Computed properties of BaCaRu2O6 (Fm-3m)

BaCaRu2O6 was built from SrRuO3 (Imma) by replacing Sr by Ba, then replacing 50% of the Ba by Ca in an ordered pattern.

Method
The DFT code relaxed the cell in PBE, with the DFT code's soft PAW datasets, plane waves to 420 eV, Gaussian smearing of 0.1 eV. That geometry also served for the hybrid HSE06. A copy was also relaxed with the machine-learned potential MACE-MPA-0.

Computing times, on virtual CPUs of a shared Intel Xeon (Granite Rapids) server
Method | k-points | One run
PBE | 8×8×8 | 48 s on 1 CPU
r2SCAN | 8×8×8 | 2.2 min on 1 CPU
HSE06 | 4×4×4 | 2 min on 2 CPUs
MACE-MPA-0 | n/a | under 1 s on 1 CPU
One run is the wall time to compute the 10-atom cell from scratch, at fixed geometry with those k-points, plus any analysis of its bands, orbitals and charges, which differs between methods.

A machine-learned potential finds that this structure, once disturbed, distorts and gains at least 55 meV per atom. Bulk BaCaRu2O6 was computed with parallel spins. At its relaxed geometry under PBE, the lower of two antiparallel starts ends about 40 meV per magnetic atom higher, and no other order was tried.

Structure
data_BaCaRu2O6
_symmetry_space_group_name_H-M 'Fm-3m'
_symmetry_Int_Tables_number 225
_cell_length_a 7.961
_cell_length_b 7.961
_cell_length_c 7.961
_cell_angle_alpha 90
_cell_angle_beta 90
_cell_angle_gamma 90
loop_
_atom_site_label
_atom_site_fract_x
_atom_site_fract_y
_atom_site_fract_z
O1 0 0.25 0.25
Ca1 0 0 0.5
Ba1 0 0 0
Ru1 0.25 0.25 0.25

Properties
Formation energy (eV/atom): PBE gives −1.690, MACE-MPA-0 gives −1.819
Spin moment per atom (μB): PBE gives 0.37, HSE06 gives 0.43
Volume per atom (Å³): PBE gives 12.61, MACE-MPA-0 gives 12.82
Bulk modulus (GPa): PBE gives 158, MACE-MPA-0 gives 168

It has no band gap in PBE, and the states at the Fermi level are mainly Ru d and O p.

Stability
At 0 K, PBE finds it unstable, with imaginary vibration at the zone centre (down to 227i cm⁻¹).